Relaxed structures: LaCu2

One point defect at a time was put into LaCu2: Cu vacancy; La vacancy. The perfect cell has 36 atoms. Its lattice was held, and the atoms relaxed.

A neutral Cu vacancy in LaCu2 (P6/mmm), 36-atom cell, relaxed in PBEsol (VASP):
{"group": "P-6m2", "cell": {"a": 8.539, "c": 11.315}, "sites": [["Cu", "1e", "2/3", "1/3", 0], ["Cu", "2g", 0, 0, 0.3372], ["Cu", "2i", "2/3", "1/3", 0.3285], ["Cu", "3j", 0.1673, 0.3346, 0], ["Cu", "3j", 0.5011, 0.0021, 0], ["Cu", "6n", 0.1667, 0.3334, 0.3332], ["Cu", "6n", 0.5003, 0.0007, 0.3308], ["La", "1d", "1/3", "2/3", 0.5], ["La", "2h", "1/3", "2/3", 0.1664], ["La", "3k", 0.3359, 0.168, 0.5], ["La", "6n", 0.331, 0.1655, 0.1661]]}

A neutral La vacancy in LaCu2 (P6/mmm), 36-atom cell, relaxed in PBEsol (VASP):
{"group": "P6/mmm", "cell": {"a": 8.539, "c": 11.315}, "sites": [["Cu", "2d", "1/3", "2/3", 0.5], ["Cu", "4h", "1/3", "2/3", 0.1629], ["Cu", "6m", 0.1661, 0.3322, 0.5], ["Cu", "12o", 0.166, 0.332, 0.1636], ["La", "2e", 0, 0, 0.3279], ["La", "3f", 0, 0.5, 0], ["La", "6i", 0, 0.5, 0.3321]]}
